Relaxed structures: Ca3AlN3

A uniaxial stress strained Ca3AlN3 along [001]. Positive strain is tensile. The atoms and the rest of the lattice relaxed, so that the only stress is the imposed one.

Ca3AlN3 (P4/mmm), relaxed in SG4 (VASP):
{"group": "P4/mmm", "cell": {"a": 3.517, "c": 8.971}, "sites": [["Al", "1b", 0, 0, 0.5], ["Ca", "1a", 0, 0, 0], ["Ca", "2h", 0.5, 0.5, 0.257], ["N", "1c", 0.5, 0.5, 0], ["N", "2g", 0, 0, 0.3039]]}

Ca3AlN3 (P4/mmm), relaxed in WC (SIESTA):
{"group": "P4/mmm", "cell": {"a": 3.518, "c": 8.979}, "sites": [["Al", "1b", 0, 0, 0.5], ["Ca", "1a", 0, 0, 0], ["Ca", "2h", 0.5, 0.5, 0.2565], ["N", "1c", 0.5, 0.5, 0], ["N", "2g", 0, 0, 0.3024]]}

Ca3AlN3 (P4/mmm), -1% uniaxial strain along [001], relaxed in r2SCAN (our DFT code):
{"group": "P4/mmm", "cell": {"a": 3.557, "c": 8.929}, "sites": [["Al", "1b", 0, 0, 0.5], ["Ca", "1a", 0, 0, 0], ["Ca", "2h", 0.5, 0.5, 0.2553], ["N", "1c", 0.5, 0.5, 0], ["N", "2g", 0, 0, 0.3046]]}

Ca3AlN3 (P4/mmm), -1% uniaxial strain along [001], relaxed in PBEsol (our DFT code):
{"group": "P4/mmm", "cell": {"a": 3.522, "c": 8.877}, "sites": [["Al", "1b", 0, 0, 0.5], ["Ca", "1a", 0, 0, 0], ["Ca", "2h", 0.5, 0.5, 0.2564], ["N", "1c", 0.5, 0.5, 0], ["N", "2g", 0, 0, 0.3023]]}

Ca3AlN3 (P4/mmm), -1% uniaxial strain along [001], relaxed in HSE06 (our DFT code):
{"group": "P4/mmm", "cell": {"a": 3.555, "c": 8.99}, "sites": [["Al", "1b", 0, 0, 0.5], ["Ca", "1a", 0, 0, 0], ["Ca", "2h", 0.5, 0.5, 0.2525], ["N", "1c", 0.5, 0.5, 0], ["N", "2g", 0, 0, 0.3071]]}

Ca3AlN3 (P4/mmm), +1% uniaxial strain along [001], relaxed in r2SCAN (our DFT code):
{"group": "P4/mmm", "cell": {"a": 3.537, "c": 9.11}, "sites": [["Al", "1b", 0, 0, 0.5], ["Ca", "1a", 0, 0, 0], ["Ca", "2h", 0.5, 0.5, 0.2544], ["N", "1c", 0.5, 0.5, 0], ["N", "2g", 0, 0, 0.308]]}

Ca3AlN3 (P4/mmm), +1% uniaxial strain along [001], relaxed in PBEsol (our DFT code):
{"group": "P4/mmm", "cell": {"a": 3.503, "c": 9.056}, "sites": [["Al", "1b", 0, 0, 0.5], ["Ca", "1a", 0, 0, 0], ["Ca", "2h", 0.5, 0.5, 0.2555], ["N", "1c", 0.5, 0.5, 0], ["N", "2g", 0, 0, 0.3057]]}

Ca3AlN3 (P4/mmm), +1% uniaxial strain along [001], relaxed in HSE06 (our DFT code):
{"group": "P4/mmm", "cell": {"a": 3.536, "c": 9.172}, "sites": [["Al", "1b", 0, 0, 0.5], ["Ca", "1a", 0, 0, 0], ["Ca", "2h", 0.5, 0.5, 0.2517], ["N", "1c", 0.5, 0.5, 0], ["N", "2g", 0, 0, 0.3104]]}

Ca3AlN3 (P4/mmm), +2% uniaxial strain along [001], relaxed in r2SCAN (our DFT code):
{"group": "P4/mmm", "cell": {"a": 3.527, "c": 9.2}, "sites": [["Al", "1b", 0, 0, 0.5], ["Ca", "1a", 0, 0, 0], ["Ca", "2h", 0.5, 0.5, 0.2541], ["N", "1c", 0.5, 0.5, 0], ["N", "2g", 0, 0, 0.3096]]}

Ca3AlN3 (P4/mmm), +2% uniaxial strain along [001], relaxed in PBEsol (our DFT code):
{"group": "P4/mmm", "cell": {"a": 3.494, "c": 9.146}, "sites": [["Al", "1b", 0, 0, 0.5], ["Ca", "1a", 0, 0, 0], ["Ca", "2h", 0.5, 0.5, 0.2551], ["N", "1c", 0.5, 0.5, 0], ["N", "2g", 0, 0, 0.3073]]}

Ca3AlN3 (P4/mmm), +2% uniaxial strain along [001], relaxed in SG4 (VASP):
{"group": "P4/mmm", "cell": {"a": 3.498, "c": 9.152}, "sites": [["Al", "1b", 0, 0, 0.5], ["Ca", "1a", 0, 0, 0], ["Ca", "2h", 0.5, 0.5, 0.2563], ["N", "1c", 0.5, 0.5, 0], ["N", "2g", 0, 0, 0.3073]]}

Ca3AlN3 (P4/mmm), +2% uniaxial strain along [001], relaxed in HSE06 (our DFT code):
{"group": "P4/mmm", "cell": {"a": 3.526, "c": 9.262}, "sites": [["Al", "1b", 0, 0, 0.5], ["Ca", "1a", 0, 0, 0], ["Ca", "2h", 0.5, 0.5, 0.2515], ["N", "1c", 0.5, 0.5, 0], ["N", "2g", 0, 0, 0.312]]}

Ca3AlN3 (P4/mmm), +2% uniaxial strain along [001], relaxed in WC (SIESTA):
{"group": "P4/mmm", "cell": {"a": 3.499, "c": 9.158}, "sites": [["Al", "1b", 0, 0, 0.5], ["Ca", "1a", 0, 0, 0], ["Ca", "2h", 0.5, 0.5, 0.2557], ["N", "1c", 0.5, 0.5, 0], ["N", "2g", 0, 0, 0.3058]]}

Ca3AlN3 (P4/mmm), +2% uniaxial strain along [001], other dimensions held, relaxed in r2SCAN (our DFT code):
{"group": "P4/mmm", "cell": {"a": 3.547, "c": 9.2}, "sites": [["Al", "1b", 0, 0, 0.5], ["Ca", "1a", 0, 0, 0], ["Ca", "2h", 0.5, 0.5, 0.254], ["N", "1c", 0.5, 0.5, 0], ["N", "2g", 0, 0, 0.3095]]}

Ca3AlN3 (P4/mmm), +2% uniaxial strain along [001], other dimensions held, relaxed in PBEsol (our DFT code):
{"group": "P4/mmm", "cell": {"a": 3.513, "c": 9.146}, "sites": [["Al", "1b", 0, 0, 0.5], ["Ca", "1a", 0, 0, 0], ["Ca", "2h", 0.5, 0.5, 0.2549], ["N", "1c", 0.5, 0.5, 0], ["N", "2g", 0, 0, 0.3073]]}

Ca3AlN3 (P4/mmm), +2% uniaxial strain along [001], other dimensions held, relaxed in HSE06 (our DFT code):
{"group": "P4/mmm", "cell": {"a": 3.545, "c": 9.262}, "sites": [["Al", "1b", 0, 0, 0.5], ["Ca", "1a", 0, 0, 0], ["Ca", "2h", 0.5, 0.5, 0.2514], ["N", "1c", 0.5, 0.5, 0], ["N", "2g", 0, 0, 0.3119]]}
